Relaxed structures: SrCaNI

The Ca and Sr atoms of SrCaNI were arranged in different patterns on the sites that they share. All patterns used one cell of 16 atoms with 8 of these sites, and the atoms and the lattice relaxed.

SrCaNI (P-6m2), P3m1 order with 100% unlike pairs, relaxed in HSE06 (VASP):
{"group": "P-6m2", "cell": {"a": 3.9, "c": 15.087}, "sites": [["Ca", "2h", "1/3", "2/3", 0.161], ["I", "1d", "1/3", "2/3", 0.5], ["I", "1e", "2/3", "1/3", 0], ["N", "2g", 0, 0, 0.2392], ["Sr", "2i", "2/3", "1/3", 0.3275]]}

SrCaNI (P-6m2), P3m1 order with 100% unlike pairs, relaxed in PBEsol (VASP):
{"group": "P-6m2", "cell": {"a": 3.86, "c": 14.92}, "sites": [["Ca", "2h", "1/3", "2/3", 0.3402], ["I", "1c", "1/3", "2/3", 0], ["I", "1f", "2/3", "1/3", 0.5], ["N", "2g", 0, 0, 0.2615], ["Sr", "2i", "2/3", "1/3", 0.1719]]}

SrCaNI (P-6m2), P3m1 order with 100% unlike pairs, relaxed in r2SCAN (VASP):
{"group": "P-6m2", "cell": {"a": 3.913, "c": 15.047}, "sites": [["Ca", "2h", "1/3", "2/3", 0.3398], ["I", "1c", "1/3", "2/3", 0], ["I", "1f", "2/3", "1/3", 0.5], ["N", "2g", 0, 0, 0.2613], ["Sr", "2i", "2/3", "1/3", 0.1724]]}

SrCaNI (P-3m1), P3m1 order with 50% unlike pairs, relaxed in HSE06 (VASP):
{"group": "P-3m1", "cell": {"a": 3.9, "c": 30.177}, "sites": [["Ca", "2d", "1/3", "2/3", 0.039], ["Ca", "2d", "1/3", "2/3", 0.711], ["I", "2d", "1/3", "2/3", 0.3693], ["I", "2d", "1/3", "2/3", 0.8807], ["N", "1a", 0, 0, 0], ["N", "1b", 0, 0, 0.5], ["N", "2c", 0, 0, 0.2499], ["Sr", "2d", "1/3", "2/3", 0.2058], ["Sr", "2d", "1/3", "2/3", 0.5442]]}

SrCaNI (P-3m1), P3m1 order with 50% unlike pairs, relaxed in PBEsol (VASP):
{"group": "P-3m1", "cell": {"a": 3.86, "c": 29.835}, "sites": [["Ca", "2d", "1/3", "2/3", 0.0393], ["Ca", "2d", "1/3", "2/3", 0.7107], ["I", "2d", "1/3", "2/3", 0.369], ["I", "2d", "1/3", "2/3", 0.881], ["N", "1a", 0, 0, 0], ["N", "1b", 0, 0, 0.5], ["N", "2c", 0, 0, 0.2499], ["Sr", "2d", "1/3", "2/3", 0.2051], ["Sr", "2d", "1/3", "2/3", 0.5448]]}

SrCaNI (P-3m1), P3m1 order with 50% unlike pairs, relaxed in r2SCAN (VASP):
{"group": "P-3m1", "cell": {"a": 3.912, "c": 30.09}, "sites": [["Ca", "2d", "1/3", "2/3", 0.0392], ["Ca", "2d", "1/3", "2/3", 0.7109], ["I", "2d", "1/3", "2/3", 0.3691], ["I", "2d", "1/3", "2/3", 0.881], ["N", "1a", 0, 0, 0], ["N", "1b", 0, 0, 0.5], ["N", "2c", 0, 0, 0.2499], ["Sr", "2d", "1/3", "2/3", 0.2054], ["Sr", "2d", "1/3", "2/3", 0.5445]]}

SrCaNI (P-6m2), P3m1 order with 0% unlike pairs, relaxed in HSE06 (VASP):
{"group": "P-6m2", "cell": {"a": 3.9, "c": 30.181}, "sites": [["Ca", "2h", "1/3", "2/3", 0.1585], ["Ca", "2i", "2/3", "1/3", 0.0805], ["I", "1c", "1/3", "2/3", 0], ["I", "1d", "1/3", "2/3", 0.5], ["I", "2i", "2/3", "1/3", 0.2388], ["N", "2g", 0, 0, 0.1195], ["N", "2g", 0, 0, 0.3695], ["Sr", "2h", "1/3", "2/3", 0.3253], ["Sr", "2i", "2/3", "1/3", 0.4137]]}

SrCaNI (P-6m2), P3m1 order with 0% unlike pairs, relaxed in PBEsol (VASP):
{"group": "P-6m2", "cell": {"a": 3.86, "c": 29.835}, "sites": [["Ca", "2h", "1/3", "2/3", 0.1585], ["Ca", "2i", "2/3", "1/3", 0.0799], ["I", "1c", "1/3", "2/3", 0], ["I", "1d", "1/3", "2/3", 0.5], ["I", "2i", "2/3", "1/3", 0.2381], ["N", "2g", 0, 0, 0.1192], ["N", "2g", 0, 0, 0.3692], ["Sr", "2h", "1/3", "2/3", 0.3244], ["Sr", "2i", "2/3", "1/3", 0.414]]}

SrCaNI (P-6m2), P3m1 order with 0% unlike pairs, relaxed in r2SCAN (VASP):
{"group": "P-6m2", "cell": {"a": 3.912, "c": 30.092}, "sites": [["Ca", "2h", "1/3", "2/3", 0.1584], ["Ca", "2i", "2/3", "1/3", 0.0801], ["I", "1c", "1/3", "2/3", 0], ["I", "1d", "1/3", "2/3", 0.5], ["I", "2i", "2/3", "1/3", 0.2383], ["N", "2g", 0, 0, 0.1192], ["N", "2g", 0, 0, 0.3692], ["Sr", "2h", "1/3", "2/3", 0.3247], ["Sr", "2i", "2/3", "1/3", 0.4137]]}
